Trigonal ZnAlPS from first principles

ZnAlPS was built from ZnGaPS (R3m) by replacing Ga by Al.

VASP relaxed the cell in PBEsol, with PBE PAW potentials (Al, P, S, Zn), a 450 eV cutoff, Gaussian smearing of 0.02 eV. That geometry also served for the hybrid HSE06@PBE (GPAW). A copy was also relaxed with the machine-learned potential PET-OMAD-S.

Computing times, on virtual CPUs of a shared server
Method | k-points | One run
PBEsol (VASP) | 9×9×9 | not given
r2SCAN (GPAW) | 9×9×9 | 3.9 min on 4 CPUs
HSE06@PBE (GPAW) | 5×5×5 | 2.9 min on 2 CPUs
PET-OMAD-S | n/a | under 1 s on 1 CPU
One run is the wall time to compute the 4-atom cell from scratch, at fixed geometry with those k-points, plus any analysis of its bands, orbitals and charges, which differs between methods.

The HSE06@PBE k-mesh misses a band edge, which was reached by a step of 0.32 eV along the PBEsol bands. The formation energy's elemental references include orthorhombic P and the S8 molecule.

data_ZnAlPS
_symmetry_space_group_name_H-M 'R3m'
_symmetry_Int_Tables_number 160
_cell_length_a 3.834
_cell_length_b 3.834
_cell_length_c 18.691
_cell_angle_alpha 90
_cell_angle_beta 90
_cell_angle_gamma 120
loop_
_atom_site_label
_atom_site_fract_x
_atom_site_fract_y
_atom_site_fract_z
P1 0 0 0.8743
S1 0 0 0.3769
Zn1 0 0 0.9985
Al1 0 0 0.5003

Band gap (eV): PBEsol gives 1.97, HSE06@PBE gives 2.99
Formation energy (eV/atom): PBEsol gives −0.703, PET-OMAD-S gives −0.708
Volume per atom (Å³): PBEsol gives 19.83, PET-OMAD-S gives 19.83
Bulk modulus (GPa): PBEsol gives 81, PET-OMAD-S gives 78
Harmonic-mean electron mass (m_e): PBEsol gives 0.201
Harmonic-mean hole mass (m_e): PBEsol gives 0.36

In PBEsol the gap is direct; the valence edge is mainly P p; the conduction edge is mainly Zn s and S s. Local-orbital LDA in the program SIESTA disagrees on the harmonic-mean electron mass, giving 0.356 m_e.

At 0 K, PBEsol finds no imaginary vibration at the zone centre.